Relaxed structures: ZnSe

In ZnSe, every Zn atom was replaced by Mg or Cd. Each began in the structure of ZnSe, and the atoms and the lattice relaxed within its symmetry.

ZnSe (P63mc), relaxed in PBEsol+D3(BJ) (SIESTA):
{"group": "P6_3mc", "cell": {"a": 3.951, "c": 32.214}, "sites": [["Se", "2a", 0, 0, 0.075], ["Se", "2a", 0, 0, 0.375], ["Se", "2b", "1/3", "2/3", 0.175], ["Se", "2b", "1/3", "2/3", 0.4751], ["Se", "2b", "1/3", "2/3", 0.7751], ["Zn", "2a", 0, 0, 0.3], ["Zn", "2a", 0, 0, 0.5], ["Zn", "2b", "1/3", "2/3", 0.1], ["Zn", "2b", "1/3", "2/3", 0.3999], ["Zn", "2b", "1/3", "2/3", 0.7]]}

MgSe (P63mc), relaxed in PBEsol+D3(BJ) (SIESTA):
{"group": "P6_3mc", "cell": {"a": 4.188, "c": 34.084}, "sites": [["Mg", "2a", 0, 0, 0.3], ["Mg", "2a", 0, 0, 0.4997], ["Mg", "2b", "1/3", "2/3", 0.0998], ["Mg", "2b", "1/3", "2/3", 0.4002], ["Mg", "2b", "1/3", "2/3", 0.6999], ["Se", "2a", 0, 0, 0.0749], ["Se", "2a", 0, 0, 0.3752], ["Se", "2b", "1/3", "2/3", 0.175], ["Se", "2b", "1/3", "2/3", 0.4752], ["Se", "2b", "1/3", "2/3", 0.7751]]}
